Relaxed structures from a DFT study of Se on O's site in ZrO2 (Pca21)

They can include metastable forms and reference structures, such as a clean host or a free molecule. Learned potentials proposed many of the starting structures, and made any amorphous part.

A periodic cell (O63SeZr32, charge +3, atomic moments summing to 0.8 μB), relaxed in r2SCAN:
96
Lattice="10.5722 0 0 5.2861 -10.1442 0 5.2861 0 -10.1948" pbc="T T T"
Zr 8.118 -1.189 -10.192
O 19.906 -9.921 -8.971
O 11.989 -10.073 -8.943
O 14.706 -9.975 -8.895
O 11.975 -5.298 -8.885
O 17.271 -5.294 -8.915
O 14.633 -4.881 -8.918
O 9.255 -4.826 -8.937
O 11.983 -0.258 -8.919
O 16.64 -7.93 -8.389
O 13.868 -7.296 -8.398
O 5.983 -2.835 -8.418
O 13.915 -2.142 -8.389
O 11.232 -2.997 -8.321
O 8.592 -2.117 -8.311
Se 10.483 -8.266 -8.161
O 8.874 -7.351 -8.219
Zr 15.683 -6.244 -7.65
Zr 7.687 -3.842 -7.677
Zr 18.182 -9.07 -7.581
Zr 13.27 -9.036 -7.558
Zr 13.11 -3.85 -7.64
Zr 10.431 -1.259 -7.635
Zr 5.13 -1.2 -7.611
Zr 10.398 -5.776 -7.499
O 9.122 -9.97 -6.353
O 6.504 -5.264 -6.382
O 14.445 -4.898 -6.366
O 6.563 -0.214 -6.375
O 11.771 -0.18 -6.365
O 14.497 -10.001 -6.333
O 11.843 -5.141 -6.289
O 9.13 -4.727 -6.336
O 12.506 -7.933 -5.898
O 15.131 -7.307 -5.871
O 4.587 -2.206 -5.864
O 7.216 -7.956 -5.792
O 7.196 -2.889 -5.835
O 12.52 -2.826 -5.837
O 9.891 -2.16 -5.761
O 9.916 -7.098 -5.748
Zr 10.745 -8.921 -5.134
Zr 8.1 -6.252 -5.089
Zr 13.388 -6.251 -5.08
Zr 5.454 -3.899 -5.09
Zr 8.074 -1.222 -5.083
Zr 13.399 -1.189 -5.071
Zr 16.017 -8.952 -5.043
Zr 10.764 -3.806 -4.99
O 14.621 -9.97 -3.835
O 9.389 -9.945 -3.824
O 6.709 -5.286 -3.818
O 12.027 -5.25 -3.787
O 9.358 -4.878 -3.805
O 14.653 -4.893 -3.818
O 6.702 -0.177 -3.837
O 12.009 -0.188 -3.847
O 11.305 -7.942 -3.316
O 8.64 -7.259 -3.283
O 13.954 -7.28 -3.314
O 6.017 -2.889 -3.275
O 3.388 -2.19 -3.275
O 8.651 -2.226 -3.281
O 5.972 -8.032 -3.169
O 11.33 -2.89 -3.222
Zr 7.841 -8.984 -2.592
Zr 13.041 -8.956 -2.592
Zr 5.138 -6.26 -2.558
Zr 10.421 -6.26 -2.57
Zr 7.772 -3.923 -2.558
Zr 5.149 -1.183 -2.563
Zr 10.398 -1.212 -2.609
Zr 13.1 -3.882 -2.535
O 9.176 -9.955 -1.26
O 14.445 -9.998 -1.346
O 6.519 -5.275 -1.262
O 11.82 -5.279 -1.272
O 3.889 -4.9 -1.28
O 9.167 -4.887 -1.272
O 1.304 -0.313 -1.349
O 6.529 -0.191 -1.282
O 7.208 -7.963 -0.757
O 4.532 -7.266 -0.754
O 12.52 -7.959 -0.729
O 9.863 -7.273 -0.738
O 1.975 -2.923 -0.666
O 7.208 -2.901 -0.714
O 4.576 -2.189 -0.705
O 9.865 -2.19 -0.745
Zr 5.47 -9.025 -0.378
Zr 13.343 -6.224 -0.072
Zr 8.08 -1.222 -0.058
Zr 10.749 -8.97 -0.026
Zr 8.104 -6.266 -0.023
Zr 5.452 -3.897 -0.034
Zr 10.733 -3.893 -0.04

A periodic cell (O63SeZr32), relaxed in r2SCAN:
96
Lattice="10.5722 0 0 5.2861 -10.1442 0 5.2861 0 -10.1948" pbc="T T T"
Zr 10.761 -8.971 -10.194
Zr 16.002 -3.857 -10.189
Zr 8.099 -1.167 -10.192
O 11.969 -5.234 -8.971
O 9.263 -4.82 -9.013
O 14.625 -9.946 -8.933
O 19.924 -9.93 -8.925
O 17.232 -5.272 -8.91
O 14.611 -4.861 -8.913
O 6.713 -0.183 -8.921
O 11.989 -0.168 -8.928
O 8.45 -7.281 -8.456
O 11.286 -7.994 -8.377
O 16.5 -7.98 -8.353
O 13.896 -7.248 -8.377
O 5.956 -2.884 -8.367
O 11.313 -2.846 -8.438
O 8.634 -2.172 -8.372
O 13.91 -2.152 -8.387
Zr 10.184 -6.362 -7.949
Zr 15.683 -6.244 -7.651
Zr 7.743 -3.888 -7.669
Zr 13.075 -3.863 -7.657
Zr 5.117 -1.175 -7.663
Zr 10.405 -1.177 -7.699
Zr 18.313 -8.988 -7.621
Zr 13.065 -8.938 -7.621
O 8.998 -4.972 -6.463
O 9.125 -10.023 -6.392
O 14.449 -9.958 -6.392
O 6.463 -5.28 -6.357
O 6.488 -0.201 -6.384
O 11.781 -0.212 -6.384
O 14.464 -4.879 -6.332
Se 11.643 -5.474 -6.2
O 9.712 -7.45 -6.014
O 9.828 -2.145 -5.904
O 17.745 -7.991 -5.819
O 15.18 -7.301 -5.82
O 7.222 -2.881 -5.832
O 12.466 -2.834 -5.793
O 4.577 -2.217 -5.85
O 12.608 -8.098 -5.684
Zr 8.096 -6.286 -5.154
Zr 16.033 -9.013 -5.113
Zr 10.728 -8.942 -5.138
Zr 5.465 -3.897 -5.106
Zr 8.064 -1.159 -5.147
Zr 13.405 -1.201 -5.108
Zr 13.583 -6.353 -4.919
Zr 10.628 -3.603 -4.838
O 9.374 -9.956 -3.83
O 14.607 -9.961 -3.826
O 6.775 -5.283 -3.81
O 9.39 -4.935 -3.835
O 14.773 -4.948 -3.776
O 6.705 -0.244 -3.81
O 11.998 -0.198 -3.826
O 12.126 -5.213 -3.626
O 8.798 -2.301 -3.436
O 6.007 -7.985 -3.267
O 11.306 -7.935 -3.32
O 8.696 -7.289 -3.318
O 6.048 -2.879 -3.277
O 3.415 -2.211 -3.309
O 14 -7.289 -3.097
O 11.356 -2.797 -3.127
Zr 13.01 -8.99 -2.566
Zr 7.804 -8.949 -2.581
Zr 10.459 -6.245 -2.55
Zr 7.79 -3.893 -2.583
Zr 5.141 -1.183 -2.568
Zr 5.225 -6.284 -2.476
Zr 13.128 -3.862 -2.483
Zr 10.403 -1.095 -2.515
O 9.161 -9.941 -1.281
O 14.442 -9.915 -1.275
O 6.547 -5.221 -1.275
O 3.896 -4.902 -1.288
O 9.162 -4.861 -1.281
O 1.249 -0.18 -1.272
O 6.51 -0.173 -1.272
O 11.77 -5.227 -1.214
O 7.212 -7.912 -0.775
O 12.469 -7.938 -0.777
O 7.238 -2.838 -0.783
O 4.57 -2.182 -0.751
O 9.863 -7.242 -0.731
O 1.956 -2.892 -0.651
O 9.86 -2.145 -0.732
O 4.627 -7.182 -0.533
Zr 13.293 -6.227 -0.077
Zr 10.721 -8.937 0.001
Zr 8.096 -6.232 -0.007
Zr 5.47 -3.856 -0.021
Zr 8.084 -1.161 0

A periodic cell (O63SeZr32, charge +2), relaxed in r2SCAN:
96
Lattice="10.5722 0 0 5.2861 -10.1442 0 5.2861 0 -10.1948" pbc="T T T"
Zr 10.777 -8.944 -10.172
Zr 13.391 -6.216 -10.184
Zr 16.006 -3.851 -10.193
Zr 8.087 -1.162 -10.188
O 9.24 -4.767 -9.041
O 14.619 -9.938 -8.941
O 19.91 -9.934 -8.93
O 17.22 -5.275 -8.882
O 11.967 -5.221 -8.889
O 14.611 -4.837 -8.896
O 6.707 -0.163 -8.92
O 11.969 -0.177 -8.947
O 8.491 -7.287 -8.428
O 13.899 -7.256 -8.387
O 5.951 -2.848 -8.394
O 11.302 -2.848 -8.434
O 8.628 -2.154 -8.377
O 13.903 -2.146 -8.402
O 11.291 -7.989 -8.341
O 16.506 -7.974 -8.341
Zr 10.206 -6.304 -8.081
Zr 18.305 -8.997 -7.668
Zr 7.709 -3.862 -7.663
Zr 13.076 -3.792 -7.678
Zr 10.394 -1.169 -7.708
Zr 5.131 -1.147 -7.688
Zr 13.09 -8.947 -7.627
Zr 15.646 -6.245 -7.629
O 8.903 -5.071 -6.535
O 14.494 -9.96 -6.397
O 9.196 -9.909 -6.368
O 6.52 -0.235 -6.381
O 11.838 -0.242 -6.385
O 6.335 -5.214 -6.312
O 14.209 -4.991 -6.326
Se 11.366 -5.729 -5.952
O 10.12 -7.096 -5.865
O 4.5 -2.247 -5.944
O 9.815 -2.175 -5.942
O 7.306 -7.973 -5.838
O 15.224 -7.311 -5.785
O 12.394 -2.986 -5.806
O 7.201 -2.874 -5.818
O 12.661 -8.144 -5.678
Zr 8.104 -1.168 -5.167
Zr 10.809 -9.036 -5.089
Zr 16.082 -9.017 -5.111
Zr 8.008 -6.226 -5.106
Zr 5.413 -3.843 -5.053
Zr 13.41 -1.213 -5.135
Zr 13.587 -6.422 -4.858
Zr 10.584 -3.521 -4.717
O 9.386 -9.997 -3.842
O 14.635 -9.959 -3.829
O 6.784 -5.255 -3.766
O 14.808 -4.983 -3.768
O 9.377 -4.934 -3.827
O 6.714 -0.221 -3.83
O 12.037 -0.195 -3.828
O 12.156 -5.187 -3.616
O 8.887 -2.337 -3.49
O 8.733 -7.307 -3.361
O 3.471 -2.269 -3.408
O 6.047 -7.963 -3.299
O 11.358 -7.917 -3.332
O 6.091 -2.843 -3.293
O 11.415 -2.744 -3.086
O 14.047 -7.299 -3.034
Zr 7.823 -8.934 -2.577
Zr 7.809 -3.87 -2.551
Zr 5.139 -1.184 -2.555
Zr 13.03 -8.984 -2.543
Zr 10.456 -6.254 -2.536
Zr 13.163 -3.857 -2.468
Zr 10.433 -1.053 -2.486
Zr 5.257 -6.284 -2.435
O 9.171 -9.942 -1.287
O 14.464 -9.885 -1.266
O 3.905 -4.914 -1.289
O 9.17 -4.858 -1.271
O 6.522 -0.167 -1.286
O 1.263 -0.15 -1.262
O 6.563 -5.194 -1.232
O 11.771 -5.229 -1.209
O 7.198 -7.872 -0.798
O 12.475 -7.941 -0.755
O 7.228 -2.812 -0.789
O 4.543 -2.195 -0.793
O 9.844 -2.14 -0.752
O 9.851 -7.242 -0.744
O 1.96 -2.889 -0.648
O 4.654 -7.13 -0.441
Zr 13.27 -6.213 -0.062
Zr 10.715 -8.932 -0.001
Zr 5.461 -3.831 -0.027
Zr 8.084 -1.139 -0.023

A periodic cell (O63SeZr32, charge +4), relaxed in r2SCAN:
96
Lattice="10.5722 0 0 5.2861 -10.1442 0 5.2861 0 -10.1948" pbc="T T T"
Zr 10.763 -8.986 -10.188
Zr 15.985 -8.936 -10.181
Zr 13.397 -6.22 -10.175
Zr 15.985 -3.848 -10.191
O 9.188 -4.719 -9.068
O 14.598 -9.947 -8.938
O 19.906 -9.929 -8.901
O 17.199 -5.265 -8.911
O 14.612 -4.853 -8.886
O 6.688 -0.198 -8.937
O 11.972 -0.162 -8.936
O 11.953 -5.213 -8.841
O 11.321 -2.811 -8.452
O 11.289 -8.036 -8.382
O 8.399 -7.26 -8.439
O 13.904 -7.267 -8.407
O 6.003 -2.863 -8.372
O 8.629 -2.15 -8.357
O 13.949 -2.168 -8.428
O 16.472 -7.987 -8.318
Zr 10.165 -6.365 -8.316
Zr 13.086 -8.978 -7.725
Zr 7.744 -3.871 -7.682
Zr 13.093 -3.789 -7.682
Zr 5.128 -1.161 -7.674
Zr 10.399 -1.161 -7.697
Zr 18.288 -8.996 -7.634
Zr 15.642 -6.262 -7.608
O 9.311 -5.065 -6.465
O 14.421 -9.88 -6.368
O 11.798 -0.23 -6.375
O 6.536 -0.148 -6.368
O 9.14 -10.005 -6.338
O 6.474 -5.236 -6.333
O 14.213 -4.998 -6.328
Se 11.229 -6.311 -6.056
O 12.421 -7.701 -5.896
O 4.522 -2.27 -5.927
O 9.85 -2.127 -5.914
O 7.26 -7.962 -5.81
O 9.858 -7.405 -5.847
O 12.376 -3.022 -5.848
O 7.263 -2.891 -5.839
O 15.171 -7.288 -5.739
Zr 8.127 -1.166 -5.154
Zr 16.068 -8.994 -5.091
Zr 8.043 -6.24 -5.092
Zr 5.501 -3.827 -5.062
Zr 13.349 -1.273 -5.118
Zr 10.703 -9.183 -5.017
Zr 10.594 -3.565 -4.753
Zr 13.67 -6.259 -4.735
O 9.363 -10.048 -3.801
O 14.61 -9.951 -3.816
O 12.152 -5.098 -3.763
O 9.415 -4.965 -3.82
O 6.72 -0.221 -3.818
O 12.029 -0.182 -3.829
O 6.821 -5.269 -3.742
O 14.874 -4.944 -3.748
O 8.906 -2.366 -3.512
O 11.382 -7.897 -3.422
O 3.477 -2.28 -3.397
O 6.017 -7.971 -3.263
O 8.711 -7.319 -3.341
O 6.124 -2.832 -3.327
O 11.428 -2.716 -3.17
O 14.052 -7.265 -2.999
Zr 7.796 -8.948 -2.552
Zr 13.02 -8.978 -2.524
Zr 10.438 -6.29 -2.533
Zr 7.831 -3.865 -2.534
Zr 13.15 -3.826 -2.463
Zr 5.151 -1.22 -2.516
Zr 10.421 -1.067 -2.506
Zr 5.302 -6.285 -2.381
O 9.161 -9.951 -1.27
O 14.457 -9.871 -1.255
O 11.749 -5.205 -1.28
O 3.89 -4.926 -1.309
O 9.165 -4.864 -1.258
O 1.257 -0.171 -1.268
O 6.512 -0.147 -1.276
O 6.569 -5.172 -1.192
O 7.154 -7.861 -0.804
O 12.429 -7.909 -0.793
O 9.825 -7.256 -0.762
O 7.201 -2.773 -0.818
O 4.515 -2.214 -0.799
O 9.829 -2.146 -0.776
O 1.931 -2.891 -0.669
O 4.656 -7.085 -0.33
Zr 13.207 -6.185 -0.102
Zr 5.468 -3.801 -0.013
Zr 2.792 -1.181 -0.003
Zr 8.083 -1.125 -0.011

A periodic cell (O63SeZr32, charge -2), relaxed in r2SCAN:
96
Lattice="10.5722 0 0 5.2861 -10.1442 0 5.2861 0 -10.1948" pbc="T T T"
Zr 10.762 -8.977 -10.193
Zr 16.045 -3.832 -10.173
O 9.336 -4.829 -8.997
O 19.948 -9.952 -8.914
O 14.637 -9.937 -8.944
O 12.012 -5.241 -8.945
O 14.647 -4.863 -8.904
O 6.73 -0.191 -8.923
O 12.008 -0.162 -8.945
O 17.293 -5.254 -8.85
O 8.51 -7.342 -8.49
O 11.351 -2.832 -8.487
O 8.636 -2.163 -8.494
O 11.301 -8.007 -8.365
O 16.52 -7.964 -8.362
O 13.917 -7.253 -8.378
O 13.922 -2.155 -8.366
O 5.973 -2.885 -8.327
Zr 10.204 -6.362 -7.891
Zr 10.388 -1.21 -7.736
Zr 18.318 -9.007 -7.637
Zr 13.072 -8.947 -7.627
Zr 15.703 -6.243 -7.62
Zr 13.073 -3.867 -7.642
Zr 7.795 -3.812 -7.591
Zr 5.135 -1.173 -7.642
O 8.856 -5.199 -6.58
O 9.133 -10.013 -6.392
O 14.488 -9.99 -6.396
O 6.522 -0.198 -6.385
O 11.781 -0.243 -6.406
O 6.392 -5.262 -6.303
O 14.417 -4.886 -6.329
O 9.614 -2.438 -6.219
Se 11.54 -5.312 -6.122
O 9.733 -7.475 -5.972
O 17.733 -8.005 -5.847
O 15.156 -7.319 -5.809
O 7.176 -2.875 -5.789
O 12.446 -2.776 -5.761
O 4.554 -2.203 -5.839
O 12.594 -8.055 -5.737
Zr 16.024 -9.075 -5.099
Zr 10.754 -8.961 -5.136
Zr 8.052 -6.324 -5.136
Zr 5.436 -3.874 -5.085
Zr 8.191 -1.171 -5.099
Zr 13.386 -1.162 -5.093
Zr 13.527 -6.338 -4.938
Zr 10.595 -3.321 -4.685
O 9.378 -4.887 -3.87
O 9.396 -9.93 -3.823
O 14.524 -9.788 -3.782
O 6.75 -5.291 -3.802
O 14.745 -4.921 -3.772
O 6.708 -0.246 -3.814
O 12.076 -0.097 -3.785
O 12.131 -5.202 -3.58
O 8.784 -2.325 -3.422
O 6.029 -7.949 -3.261
O 11.319 -7.907 -3.33
O 8.709 -7.245 -3.294
O 6.039 -2.894 -3.256
O 3.41 -2.189 -3.299
O 13.975 -7.24 -3.099
O 11.383 -2.83 -2.885
Zr 10.475 -6.19 -2.578
Zr 7.796 -3.93 -2.594
Zr 5.162 -1.174 -2.583
Zr 10.423 -1.053 -2.601
Zr 13.004 -8.972 -2.548
Zr 7.837 -8.901 -2.542
Zr 5.199 -6.278 -2.492
Zr 13.149 -3.857 -2.447
O 9.202 -9.929 -1.289
O 14.451 -9.905 -1.259
O 6.567 -5.242 -1.266
O 3.92 -4.9 -1.263
O 9.191 -4.848 -1.282
O 1.274 -0.156 -1.273
O 6.525 -0.172 -1.274
O 11.789 -5.249 -1.169
O 9.875 -7.242 -0.752
O 7.265 -2.847 -0.797
O 4.597 -2.187 -0.781
O 7.24 -7.916 -0.727
O 12.482 -7.925 -0.747
O 9.884 -2.135 -0.695
O 4.64 -7.204 -0.58
O 2.012 -2.918 -0.584
Zr 10.744 -8.925 -0.005
Zr 8.129 -6.225 0.001
Zr 13.32 -6.211 -0.033
Zr 5.49 -3.864 -0.031
Zr 8.122 -1.183 -0.008
Zr 2.822 -1.148 -0.039

A periodic cell (O63SeZr32, charge -1, atomic moments summing to 0.7 μB), relaxed in r2SCAN:
96
Lattice="10.5722 0 0 5.2861 -10.1442 0 5.2861 0 -10.1948" pbc="T T T"
Zr 10.766 -8.977 -10.192
Zr 16.028 -3.845 -10.193
Zr 13.389 -1.172 -10.193
O 11.99 -5.241 -8.95
O 9.298 -4.825 -9.014
O 14.634 -9.939 -8.935
O 19.938 -9.943 -8.921
O 17.256 -5.278 -8.885
O 14.624 -4.854 -8.912
O 6.724 -0.187 -8.909
O 12.003 -0.159 -8.931
O 8.495 -7.321 -8.484
O 11.332 -2.834 -8.469
O 11.289 -7.998 -8.371
O 16.512 -7.967 -8.358
O 13.907 -7.244 -8.382
O 8.634 -2.164 -8.405
O 13.901 -2.139 -8.355
O 5.945 -2.892 -8.346
Zr 10.197 -6.349 -7.909
Zr 7.748 -3.87 -7.665
Zr 5.119 -1.176 -7.654
Zr 10.399 -1.19 -7.703
Zr 18.316 -8.992 -7.629
Zr 13.066 -8.931 -7.628
Zr 15.689 -6.24 -7.641
Zr 13.069 -3.859 -7.645
O 8.894 -5.113 -6.555
O 9.129 -10.008 -6.392
O 14.449 -9.96 -6.39
O 6.499 -0.196 -6.376
O 11.769 -0.211 -6.375
O 6.407 -5.262 -6.332
O 14.423 -4.881 -6.334
Se 11.548 -5.328 -6.133
O 9.726 -7.455 -5.989
O 9.747 -2.224 -6.027
O 17.74 -7.982 -5.839
O 15.162 -7.298 -5.816
O 7.205 -2.878 -5.838
O 4.572 -2.204 -5.842
O 12.587 -8.05 -5.728
O 12.46 -2.788 -5.738
Zr 8.082 -1.162 -5.157
Zr 16.028 -9.005 -5.106
Zr 10.737 -8.939 -5.137
Zr 8.074 -6.299 -5.144
Zr 5.447 -3.882 -5.1
Zr 13.403 -1.166 -5.093
Zr 13.533 -6.326 -4.936
Zr 10.629 -3.386 -4.647
O 9.387 -4.914 -3.858
O 9.398 -9.939 -3.82
O 14.581 -9.909 -3.835
O 6.764 -5.283 -3.809
O 14.764 -4.93 -3.776
O 6.722 -0.242 -3.809
O 12.044 -0.146 -3.804
O 12.14 -5.198 -3.59
O 8.825 -2.334 -3.474
O 6.027 -7.968 -3.269
O 11.327 -7.919 -3.328
O 8.708 -7.27 -3.302
O 6.065 -2.874 -3.285
O 3.42 -2.196 -3.294
O 14 -7.274 -3.122
O 11.389 -2.858 -2.858
Zr 13.029 -8.985 -2.562
Zr 7.827 -8.93 -2.551
Zr 10.475 -6.219 -2.565
Zr 7.802 -3.911 -2.597
Zr 5.157 -1.18 -2.57
Zr 5.218 -6.282 -2.492
Zr 10.428 -1.079 -2.538
Zr 13.167 -3.86 -2.439
O 9.193 -9.938 -1.279
O 14.451 -9.909 -1.274
O 6.569 -5.234 -1.273
O 3.93 -4.919 -1.273
O 9.188 -4.851 -1.288
O 1.282 -0.17 -1.258
O 6.524 -0.175 -1.272
O 11.796 -5.256 -1.184
O 12.483 -7.941 -0.769
O 7.255 -2.84 -0.804
O 4.587 -2.195 -0.77
O 7.235 -7.914 -0.745
O 9.875 -7.24 -0.741
O 9.868 -2.136 -0.689
O 4.637 -7.209 -0.584
O 2.019 -2.934 -0.555
Zr 13.318 -6.234 -0.058
Zr 10.738 -8.932 -0.002
Zr 8.118 -6.223 -0.01
Zr 5.49 -3.864 -0.026
Zr 2.825 -1.159 -0.001

A periodic cell (O63SeZr32, charge +1, atomic moments summing to 0.8 μB), relaxed in r2SCAN:
96
Lattice="10.5722 0 0 5.2861 -10.1442 0 5.2861 0 -10.1948" pbc="T T T"
Zr 10.772 -8.954 -10.174
Zr 13.389 -6.221 -10.191
Zr 16.005 -3.854 -10.189
Zr 8.1 -1.163 -10.186
O 9.251 -4.796 -9.032
O 14.624 -9.939 -8.935
O 19.918 -9.943 -8.926
O 17.229 -5.278 -8.897
O 11.968 -5.232 -8.918
O 14.61 -4.847 -8.903
O 6.716 -0.177 -8.915
O 11.977 -0.178 -8.94
O 11.291 -7.995 -8.355
O 8.471 -7.302 -8.449
O 13.9 -7.247 -8.375
O 5.948 -2.868 -8.376
O 11.308 -2.849 -8.431
O 8.637 -2.164 -8.373
O 13.901 -2.157 -8.384
O 16.505 -7.978 -8.345
Zr 10.19 -6.336 -8
Zr 18.305 -9.007 -7.652
Zr 7.724 -3.873 -7.671
Zr 13.072 -3.826 -7.659
Zr 5.13 -1.16 -7.671
Zr 10.4 -1.17 -7.702
Zr 13.078 -8.941 -7.625
Zr 15.669 -6.242 -7.642
O 8.936 -5.05 -6.531
O 9.16 -9.959 -6.381
O 14.469 -9.955 -6.391
O 6.506 -0.209 -6.38
O 11.809 -0.226 -6.382
O 6.399 -5.245 -6.335
O 14.352 -4.922 -6.321
Se 11.504 -5.528 -6.07
O 9.887 -7.299 -5.936
O 4.548 -2.222 -5.89
O 9.823 -2.152 -5.922
O 7.245 -7.986 -5.83
O 15.212 -7.303 -5.8
O 7.217 -2.874 -5.83
O 12.44 -2.895 -5.782
O 12.63 -8.092 -5.692
Zr 8.082 -1.16 -5.154
Zr 10.768 -8.975 -5.115
Zr 16.061 -9.014 -5.107
Zr 8.062 -6.266 -5.133
Zr 5.442 -3.87 -5.084
Zr 13.416 -1.196 -5.12
Zr 13.589 -6.383 -4.888
Zr 10.603 -3.509 -4.721
O 9.385 -9.968 -3.835
O 14.621 -9.954 -3.826
O 6.786 -5.27 -3.792
O 14.799 -4.957 -3.765
O 9.387 -4.927 -3.839
O 6.72 -0.23 -3.816
O 12.023 -0.194 -3.825
O 12.138 -5.183 -3.619
O 8.873 -2.327 -3.469
O 3.449 -2.232 -3.354
O 6.028 -7.977 -3.279
O 11.335 -7.921 -3.321
O 8.71 -7.287 -3.313
O 6.083 -2.854 -3.291
O 14.025 -7.288 -3.064
O 11.408 -2.749 -3.058
Zr 13.02 -8.983 -2.553
Zr 7.817 -8.94 -2.571
Zr 7.801 -3.885 -2.574
Zr 5.147 -1.18 -2.564
Zr 5.249 -6.283 -2.456
Zr 10.46 -6.245 -2.547
Zr 13.164 -3.854 -2.462
Zr 10.42 -1.052 -2.488
O 9.17 -9.943 -1.282
O 14.449 -9.9 -1.267
O 6.562 -5.208 -1.251
O 3.911 -4.911 -1.285
O 9.172 -4.857 -1.28
O 1.26 -0.161 -1.258
O 6.518 -0.17 -1.275
O 11.777 -5.229 -1.211
O 7.213 -7.896 -0.773
O 12.473 -7.942 -0.761
O 7.236 -2.827 -0.789
O 4.561 -2.194 -0.776
O 9.861 -7.236 -0.731
O 9.854 -2.138 -0.735
O 1.968 -2.897 -0.629
O 4.64 -7.167 -0.504
Zr 13.288 -6.22 -0.069
Zr 10.717 -8.934 -0.002
Zr 5.469 -3.848 -0.019
Zr 8.083 -1.154 -0.01

A periodic cell (O63SeZr32, charge +3, atomic moments summing to 0.8 μB), relaxed in r2SCAN:
96
Lattice="10.5722 0 0 5.2861 -10.1442 0 5.2861 0 -10.1948" pbc="T T T"
Zr 10.769 -8.929 -10.158
Zr 13.376 -6.209 -10.155
Zr 8.085 -1.166 -10.193
O 9.242 -4.776 -9.047
O 14.614 -9.929 -8.945
O 19.912 -9.931 -8.926
O 17.225 -5.267 -8.934
O 14.614 -4.821 -8.91
O 6.71 -0.151 -8.919
O 11.97 -0.174 -8.947
O 11.955 -5.233 -8.81
O 16.53 -7.968 -8.353
O 8.521 -7.284 -8.44
O 13.905 -7.243 -8.364
O 5.966 -2.844 -8.428
O 11.314 -2.842 -8.42
O 8.636 -2.159 -8.391
O 13.905 -2.132 -8.393
O 11.274 -7.972 -8.303
Zr 10.184 -6.281 -8.029
Zr 18.313 -8.999 -7.671
Zr 15.672 -6.234 -7.67
Zr 7.71 -3.855 -7.682
Zr 10.393 -1.156 -7.722
Zr 5.138 -1.147 -7.697
Zr 13.088 -8.943 -7.636
Zr 13.097 -3.771 -7.649
O 8.934 -5.09 -6.56
O 9.211 -9.908 -6.366
O 14.496 -9.94 -6.4
O 11.854 -0.256 -6.386
O 6.526 -0.229 -6.381
O 6.364 -5.218 -6.334
O 14.262 -4.993 -6.338
O 4.489 -2.261 -5.955
O 9.797 -2.147 -5.959
O 7.335 -7.983 -5.834
O 15.281 -7.329 -5.818
O 10.178 -7.043 -5.765
Se 11.383 -5.682 -5.799
O 12.378 -3.018 -5.768
O 7.205 -2.876 -5.835
O 12.658 -8.125 -5.661
Zr 8.093 -1.15 -5.174
Zr 10.807 -9.05 -5.071
Zr 16.103 -9.046 -5.105
Zr 7.99 -6.22 -5.106
Zr 5.423 -3.845 -5.066
Zr 13.418 -1.212 -5.134
Zr 13.695 -6.474 -4.919
Zr 10.51 -3.461 -4.695
O 9.375 -10.01 -3.842
O 14.634 -9.964 -3.832
O 6.757 -5.262 -3.76
O 14.778 -4.974 -3.777
O 9.342 -4.932 -3.833
O 6.711 -0.224 -3.83
O 12.032 -0.215 -3.821
O 12.069 -5.277 -3.749
O 8.885 -2.341 -3.5
O 8.696 -7.31 -3.357
O 3.463 -2.271 -3.394
O 6.033 -7.971 -3.295
O 11.314 -7.96 -3.284
O 6.085 -2.843 -3.304
O 14.039 -7.287 -3.051
O 11.403 -2.77 -3.068
Zr 7.806 -8.946 -2.563
Zr 13.029 -8.981 -2.543
Zr 10.382 -6.303 -2.521
Zr 7.79 -3.87 -2.544
Zr 13.168 -3.864 -2.51
Zr 5.144 -1.182 -2.546
Zr 10.428 -1.048 -2.471
Zr 5.256 -6.282 -2.424
O 9.167 -9.945 -1.288
O 14.464 -9.884 -1.264
O 11.792 -5.238 -1.313
O 3.901 -4.892 -1.305
O 9.161 -4.868 -1.274
O 6.526 -0.17 -1.285
O 1.255 -0.145 -1.252
O 6.555 -5.19 -1.201
O 7.194 -7.869 -0.782
O 12.478 -7.942 -0.754
O 7.228 -2.809 -0.789
O 4.558 -2.182 -0.777
O 9.842 -2.144 -0.753
O 9.834 -7.239 -0.719
O 1.981 -2.902 -0.685
O 4.649 -7.126 -0.466
Zr 13.282 -6.212 -0.093
Zr 10.723 -8.939 -0.003
Zr 10.729 -3.856 -0.038
Zr 5.462 -3.811 -0.006
Zr 8.085 -1.136 -0.02
